Crystal record: Cs2Rh2SeS3 (Cm)

Cs2Rh2SeS3 was derived from CsRhSe2 (R-3m) by replacing 75% of the Se by S in an ordered pattern.

HSE06: hybrid DFT (our DFT code), gave the structure
r2SCAN: meta-GGA DFT (our DFT code), relaxed for itself
r2SCAN+SOC: meta-GGA DFT (our DFT code), at the HSE06 geometry
RPA@r2SCAN: random-phase approximation (VASP), at the HSE06 geometry

Computing times, on virtual CPUs of a shared AMD EPYC server
Method | k-points | One run
HSE06 (our DFT code) | 7×4×7 | 84 s on 4 CPUs
r2SCAN (our DFT code) | 7×4×7 | 1.9 min on 1 CPU
r2SCAN+SOC (our DFT code) | 7×4×7 | 7 min on 4 CPUs
TASK (GPAW) | 7×4×7 | not given
M05 (VASP) | 4×2×4 | not given
RPA@r2SCAN (VASP) | n/a | not given
One run is the wall time to compute the 8-atom cell from scratch, at fixed geometry with those k-points, plus any analysis of its bands, orbitals and charges, which differs between methods. The RPA's time for a cell covers about twenty starts of its program, on the primitive cell and several k-meshes, which count as one run.

The formation energy's elemental references include the S8 molecule. The RPA's numerical error is about 5 meV per atom in a crystal with a clear gap and 15 in one without, or at times three times that, so it doesn't resolve smaller differences.

The crystal is monoclinic (Cm). Its primitive cell in extended XYZ format, in Å:
8
Lattice="1.8832 -3.2618 0 5.65 3.262 0.0136 0.0128 -2.1672 7.4659" pbc="T T T"
S 1.878 -3.265 4.797
S 5.665 1.096 2.577
S 3.761 -2.178 2.633
Se 3.773 0.004 4.894
Rh 5.677 -1.071 3.688
Rh 1.863 -1.099 3.707
Cs 0.05 -2.146 7.466
Cs 3.751 -0.009 0.149

At 0 K, PBEsol in our DFT code finds no imaginary vibration at the zone centre. Its HSE06 energy of mixing from CsRhSe2 and CsRhS2 in the R-3m structure is +7 meV/atom. In RPA@r2SCAN (VASP), at the HSE06 geometry, this crystal's energy of mixing from CsRhSe2 and CsRhS2 in the R-3m structure is 1.9 meV/atom.

Band gap (eV): HSE06 gives 2.04, r2SCAN gives 1.21, r2SCAN+SOC gives 1.20
Formation energy (eV/atom): HSE06 gives −0.873, r2SCAN gives −0.867, RPA@r2SCAN gives −0.893
Volume per atom (Å³): HSE06 gives 22.94, r2SCAN gives 23.23

In HSE06 the gap is indirect. M05 typically makes a semiconductor's gap 0.8 eV too wide. The hybrid M05 in the program VASP disagrees on the band gap, giving 2.81 eV.